Relaxed structures: Na2H2SbCl

In Na2H2SbCl, every Cl atom was replaced by Br or I. Each began in the structure of Na2H2SbCl, and the atoms and the lattice relaxed within its symmetry.

Na2H2SbBr (Pm), held on the lattice of Na2H2SbCl, relaxed in PBE (VASP):
{"group": "Pm", "cell": {"a": 4.338, "b": 4.031, "c": 8.018, "beta": 93.82}, "sites": [["Br", "1b", 0.3031, 0.5, 0.1299], ["H", "1a", 0.0924, 0, 0.6874], ["H", "1b", 0.771, 0.5, 0.6183], ["Na", "1a", 0.8198, 0, 0.1971], ["Na", "1b", 0.2922, 0.5, 0.782], ["Sb", "1a", 0.7215, 0, 0.5853]]}
